Tetragonal AuPO4 from first principles

AuPO4 was modelled from AuAsO4 (I-4) by replacing As by P.

Structure relaxed by HSE06 in the program VASP. Also run on that structure: RPA@r2SCAN (VASP). Relaxed separately: r2SCAN (VASP) and the machine-learned potential MACE-MPA-0.

Computing times, on virtual CPUs of a shared Intel Xeon server
Method | k-points | One run
HSE06 (VASP) | 5×5×5 | 4.1 min on 16 CPUs
r2SCAN (VASP) | 7×7×7 | 88 s on 1 CPU
mBEEF (VASP) | 7×7×7 | 1.7 min on 1 CPU
r2SCANh (VASP) | 4×4×4 | 2.4 min on 4 CPUs
RPA@r2SCAN (VASP) | n/a | 39 min on 8 CPUs
HSE06+BSE (VASP) | 7×7×7 | 14 min on 16 CPUs
MACE-MPA-0 | n/a | under 1 s on 1 CPU
One run is the wall time to compute the 6-atom cell from scratch, at fixed geometry with those k-points, plus any analysis of its bands, orbitals and charges, which differs between methods. Semilocal runs correct the energies, forces and stresses of HSE06 (VASP) for a coarse k-mesh, and a single run's time leaves them out. The time of a method with +BSE in its name includes its semilocal bands and screening, but not the run whose gap it borrows. The RPA's time for a cell covers about twenty starts of its program, on the primitive cell and several k-meshes, which count as one run.

The formation energy's elemental references include orthorhombic P. The RPA's numerical error is about 5 meV per atom in a crystal with a clear gap and 15 in one without, or at times three times that, so it doesn't resolve smaller differences.

The crystal is tetragonal (I-4). Its primitive cell in fractional coordinates:
a, b, c = 4.714, 4.714, 4.714 Å; α, β, γ = 102.22°, 102.22°, 125.21°
O 0.0614 0.2764 0.4182
O 0.3568 0.9386 0.2151
O 0.8582 0.6432 0.5818
O 0.7236 0.1418 0.7849
P 0.75 0.25 0.5
Au 0 0 0

P has 4 O at 1.54 Å; Au has 4 O at 1.98 Å.

Property | Method and value
Band gap (eV) | HSE06 gives 3.31, r2SCAN gives 1.91
Formation energy (eV/atom) | HSE06 gives −1.313, r2SCAN gives −1.414, RPA@r2SCAN gives −1.273, MACE-MPA-0 gives −1.385
Volume per atom (Å³) | HSE06 gives 12.67, r2SCAN gives 12.45, MACE-MPA-0 gives 13.51
Bulk modulus (GPa) | MACE-MPA-0 gives 51
Harmonic-mean electron mass (m_e) | r2SCAN gives 3.456
Shear modulus (GPa) | MACE-MPA-0 gives 38
Debye temperature from elasticity (K) | MACE-MPA-0 gives 346

In HSE06 the gap is indirect; the conduction edge is mainly Au d and O p. Excitons were added by the Bethe-Salpeter equation (HSE06+BSE, in VASP), on r2SCAN bands moved rigidly to the gap of HSE06. In tests, such excitons' binding energies lay 10 to 90% above those of published calculations. The ions are held still. In a polar crystal their screening weakens the real binding, at times severalfold if it is well under 1 eV. HSE06's gap is often 1 to 3 eV too narrow in a wide-gap crystal, and about 1 eV in a thin film, which puts the excitons too low by as much, and an index up to 15% too high. In HSE06+BSE, the lowest direct exciton's binding energy is 1.71 eV and the lowest bright exciton's energy is 2.01 eV. The binding energy counts from the smallest direct gap, and that exciton is dark or weak.

At 0 K, PBEsol in the program Quantum ESPRESSO finds no imaginary vibration at the zone centre.